V5MoN6 (P-6m2)

V5MoN6 was derived from Nb5MoN6 (P-6m2; itself made from NbN by substitution) by replacing Nb by V.

Method
The geometry is from r2SCAN (VASP, 520 eV cutoff) under symmetry constraints. Single-point runs followed with PBE (GPAW). Values from the machine-learned potential PET-OMat-S follow a separate relaxation.

Computing times, on virtual CPUs of a shared server
Method | k-points | One run
r2SCAN (VASP) | 13×13×2 | not given
r2SCAN (GPAW) | 13×13×2 | 8 min on 8 CPUs
PBE (GPAW) | 13×13×2 | 4.9 min on 4 CPUs
SCAN (VASP) | 13×13×2 | not given
PET-OMat-S | n/a | under 1 s on 1 CPU
One run is the wall time to compute the 12-atom cell from scratch, at fixed geometry with those k-points, plus any analysis of its bands, orbitals and charges, which differs between methods.

The density of states is a broadened average over interpolated bands, and can be 20% or more from the value at the Fermi level itself.

Structure
The crystal is hexagonal (P-6m2). Its primitive cell in POSCAR format:
V5MoN6
1.0
-1.3817 -2.3932 0
2.7634 0 0
0 0 15.991
N V Mo
6 5 1
Direct
0.3333 0.6667 0.7474
0.3333 0.6667 0.912
0.3333 0.6667 0.088
0.3333 0.6667 0.2526
0.3333 0.6667 0.4175
0.3333 0.6667 0.5825
0.6667 0.3333 0.8283
0.6667 0.3333 0.1717
0.6667 0.3333 0.3358
0.6667 0.3333 0.5
0.6667 0.3333 0.6642
0.6667 0.3333 0

Stability
At 0 K, PET-OMat-S finds no imaginary vibration in a supercell of 48 atoms.

Properties
Property | Method and value
Formation energy (eV/atom) | r2SCAN gives −1.235, PET-OMat-S gives −1.102
Volume per atom (Å³) | r2SCAN gives 8.81, PET-OMat-S gives 8.88
Bulk modulus (GPa) | PET-OMat-S gives 351
Density of states within 0.4 eV of E_F (states/eV per atom) | r2SCAN gives 0.22, PBE gives 0.26

It has no band gap in r2SCAN, and the states at the Fermi level are mainly V d and Mo d.